Tetragonal LaCr2Cu4 from first principles

The starting structure is that of SrCu4Sn2 (I4/mcm), with Sn replaced by Cr, and Sr replaced by La.

Method
VASP relaxed the atoms and the lattice in PBE, with PBE PAW potentials (Cr_pv, Cu, La), a 520 eV cutoff, Gaussian smearing of 0.1 eV and 4×4×4 k-points along the computed cell's own vectors. The spins are collinear and spin–orbit coupling is left out, so no moment has an orbital part. An atom's moment is the part within a sphere round it, so the atoms' moments needn't add up to the cell's. In a test, such moments on V to Ni lay typically 0.2 to 0.4 μB from measured ordered moments. In a test, a search of spin orders like the one below ended with antiparallel spins for three in four known antiferromagnets, and with parallel ones for seven in eight ferromagnets.

Computing times, on virtual CPUs of a shared server
Method | k-points | Work | Runs | Total CPU time
PBE (VASP) | 4×4×4 | 1 cell of 28 atoms, relaxed | 10 | 14 h
A total includes any relaxation, mostly from another method's geometry, and further runs for band edges, spin states, other properties or references, whose cells and meshes can differ.

The PBE formation energy is against the pure elements, each relaxed by the same method, and has no fitted corrections. In a test on known compounds, such values lay typically 0.05 eV per atom from measured enthalpies, and over 0.18 in one case of ten.

Structure
The crystal is tetragonal (I4/mcm). Its 28-atom cell in extended XYZ format, in Å:
28
Lattice="0 7.795 0 -7.795 0 0 0 0 7.7572" pbc="T T T"
Cr -2.708 1.19 0
Cr -1.19 2.708 3.879
Cr -6.605 2.708 0
Cr -5.087 1.19 3.879
Cr -6.605 5.087 3.879
Cr -5.087 6.605 0
Cr -2.708 6.605 3.879
Cr -1.19 5.087 0
Cu -2.786 1.111 2.6
Cu -5.009 6.684 2.6
Cu -6.684 2.786 2.6
Cu -1.111 5.009 2.6
Cu -1.111 2.786 1.278
Cu -6.684 5.009 1.278
Cu -5.009 1.111 1.278
Cu -2.786 6.684 1.278
Cu -6.684 5.009 6.479
Cu -1.111 2.786 6.479
Cu -2.786 6.684 6.479
Cu -5.009 1.111 6.479
Cu -5.009 6.684 5.157
Cu -2.786 1.111 5.157
Cu -1.111 5.009 5.157
Cu -6.684 2.786 5.157
La 0 0 5.818
La 0 0 1.939
La -3.897 3.897 1.939
La -3.897 3.897 5.818

Spin moments in μB, in the same order of atoms:
PBE: 3.37 −3.37 3.37 −3.37 −3.37 3.37 −3.37 3.37 −0.05 −0.05 −0.05 −0.05 0.05 0.05 0.05 0.05 0.05 0.05 0.05 0.05 −0.05 −0.05 −0.05 −0.05 0.00 0.00 0.00 0.00

Results
Net spin moment of the 28-atom cell: PBE gives 0.00 μB
Formation energy: PBE gives 0.183 eV/atom
Volume: PBE gives 16.83 Å³ per atom

In PBE the state given has antiparallel spins that cancel, and no gap or one of under 0.1 eV. Its spins started with sizes of 3 μB on Cr. The cell was doubled to hold this order. The crystal was first relaxed from a start with parallel spins, and two other patterns of signs were then tried at that geometry. The lower lay 78 meV per atom of Cr below the first state, so it was relaxed in its turn and is the one given. The first had parallel spins, with a net moment of 30.14 μB for this cell. An order that wasn't tried may lie lower. The relaxation kept the symmetry of the atoms and their starting spins. Any distortions of under 0.02 Å were then averaged out.

As the formation energy is positive, the crystal is unstable against its elements in this method.